Relaxed structures: PdV2Te6

Sheets with different numbers of layers were taken from layered PdV2Te6, stacked as in the bulk. Each sheet stands free in vacuum, and its atoms and in-plane lattice relaxed.

PdV2Te6 (C2/m), spin-polarized, relaxed in rVV10:
{"group": "C2/m", "cell": {"a": 14.22, "b": 3.791, "c": 9.098, "beta": 102.41}, "sites": [["Pd", "2a", 0, 0, 0], ["Te", "4i", 0.0417, 0, 0.3107], ["Te", "4i", 0.1441, 0.5, 0.0512], ["Te", "4i", 0.1772, 0.5, 0.6532], ["V", "4i", 0.1867, 0.5, 0.3635]]}

A sheet of PdV2Te6 (C2/m), 1 layer, spin-polarized, relaxed in r2SCAN+D3(BJ):
9
Lattice="3.6696 0 0 -1.8348 9.8009 0 0 0 16.7596" pbc="T T F"
Te 1.835 5.418 6.527
Te 0 2.221 6.873
Te 0 8.592 6.851
V 0 6.272 8.339
Pd 0 0 8.38
V 1.835 3.529 8.42
Te 1.835 1.209 9.909
Te 1.835 7.58 9.887
Te 0 4.383 10.233

A sheet of PdV2Te6 (C2/m), 1 layer, spin-polarized, relaxed in rVV10:
9
Lattice="3.7325 0 0 -1.8663 9.8797 0 0 0 16.7596" pbc="T T F"
Te 1.866 5.473 6.506
Te 0 8.633 6.828
Te 0 2.272 6.851
V 0 6.304 8.349
Pd 0 0 8.38
V 1.866 3.576 8.411
Te 1.866 1.247 9.932
Te 1.866 7.608 9.908
Te 0 4.406 10.254

A sheet of PdV2Te6 (C2/m), 2 layers, spin-polarized, relaxed in r2SCAN+D3(BJ):
18
Lattice="3.7685 0 0 -1.8843 10.0153 0 0 0 22.9137" pbc="T T F"
Te 1.884 5.543 6.531
Te 0 2.288 7.01
Te 0 8.796 7.089
V 0 6.357 8.318
V 1.884 3.673 8.434
Pd 0 0.044 8.524
Te 1.884 7.686 9.805
Te 1.884 1.352 9.901
Te 0 4.528 10.201
Te 0 8.98 12.712
Te 0 2.141 13.013
Te 1.884 5.823 13.109
Pd 1.884 3.45 14.389
V 1.884 9.836 14.479
V 0 7.152 14.595
Te 0 4.713 15.825
Te 1.884 1.205 15.903
Te 1.884 7.965 16.383

A sheet of PdV2Te6 (C2/m), 2 layers, spin-polarized, relaxed in rVV10:
18
Lattice="3.7651 0 0 -1.8826 10.1598 0 0 0 22.9137" pbc="T T F"
Te 1.883 5.617 6.445
Te 0 2.337 6.919
Te 0 8.876 6.914
V 0 6.458 8.274
Pd 0 0.026 8.424
V 1.883 3.747 8.374
Te 1.883 7.8 9.789
Te 1.883 1.386 9.862
Te 0 4.588 10.174
Te 0 9.116 12.74
Te 0 2.157 13.052
Te 1.883 5.904 13.125
Pd 1.883 3.517 14.49
V 1.883 9.956 14.54
V 0 7.245 14.639
Te 1.883 1.207 15.995
Te 0 4.828 16
Te 1.883 8.086 16.469
